Relaxed structures: Au2Al

A uniaxial stress strained Au2Al along [001]. Positive strain is tensile. The atoms and the rest of the lattice relaxed, so that the only stress is the imposed one.

Au2Al (I4/mmm), -1% uniaxial strain along [001], relaxed in PBEsol:
{"group": "I4/mmm", "cell": {"a": 3.339, "c": 8.676}, "sites": [["Al", "2a", 0, 0, 0], ["Au", "4e", 0, 0, 0.3425]]}

Au2Al (I4/mmm), -2% uniaxial strain along [001], relaxed in PBEsol:
{"group": "I4/mmm", "cell": {"a": 3.355, "c": 8.589}, "sites": [["Al", "2a", 0, 0, 0], ["Au", "4e", 0, 0, 0.3416]]}

Au2Al (I4/mmm), -3% uniaxial strain along [001], relaxed in PBEsol:
{"group": "I4/mmm", "cell": {"a": 3.376, "c": 8.501}, "sites": [["Al", "2a", 0, 0, 0], ["Au", "4e", 0, 0, 0.3404]]}

Au2Al (I4/mmm), -3% uniaxial strain along [001], other dimensions held, relaxed in PBEsol:
{"group": "I4/mmm", "cell": {"a": 3.323, "c": 8.501}, "sites": [["Al", "2a", 0, 0, 0], ["Au", "4e", 0, 0, 0.3413]]}
